Crystal record: Sn3Si2C3 (Fmm2)

This crystal was modelled from Ge3Si2C3 (Fmm2; itself made from C by substitution) by replacing Ge by Sn.

Structure relaxed by PBEsol in the program GPAW. Relaxed separately: the machine-learned potential MACE-MPA-0 and r2SCAN (VASP).

Computing times, on virtual CPUs of a shared Intel Xeon server
Method | k-points | One run
PBEsol (GPAW) | 9×9×9 | 2.5 min on 6 CPUs
r2SCAN (VASP) | 9×9×9 | not given
OFR2 (VASP) | 9×9×9 | not given
HSE06 (VASP) | 5×5×5 | not given
MACE-MPA-0 | n/a | under 1 s on 1 CPU
One run is the wall time to compute the 8-atom cell from scratch, at fixed geometry with those k-points, plus any analysis of its bands, orbitals and charges, which differs between methods.

The cell's proportions changed by 23% as it relaxed. A machine-learned potential finds that this structure, once disturbed, distorts and gains at least 111 meV per atom. Relaxed with PBEsol (VASP) in place of PBEsol (GPAW), this cell has proportions that differ by 3%, so its geometry is uncertain. The formation energy's elemental references include diamond-cubic C. The density of states is a broadened average over interpolated bands, and can be 20% or more from the value at the Fermi level itself.

data_Sn3Si2C3
_symmetry_space_group_name_H-M 'Fmm2'
_symmetry_Int_Tables_number 42
_cell_length_a 6.474
_cell_length_b 7.427
_cell_length_c 11.158
_cell_angle_alpha 90
_cell_angle_beta 90
_cell_angle_gamma 90
loop_
_atom_site_label
_atom_site_fract_x
_atom_site_fract_y
_atom_site_fract_z
C1 0 0 0.9472
C2 0.25 0.25 0.2696
Si1 0 0.2895 0.3584
Sn1 0.2129 0 0.1586
Sn2 0 0 0.4796

Property | PBEsol | MACE-MPA-0 | r2SCAN
Formation energy (eV/atom) | 0.630 | 0.479 | 0.618
Volume per atom (Å³) | 16.76 | 17.08 | 17.65
Density of states at E_F (states/eV per atom) | 0.51 | n/a | 0.51

It has no band gap in PBEsol, and the states at the Fermi level are mainly C p and Sn p. Local-orbital vdW-DF2 in the program SIESTA has no result, as it relaxes the crystal to another structure.

At 0 K, MACE-MPA-0 finds it unstable against strain. In PBEsol it is unstable against its elements.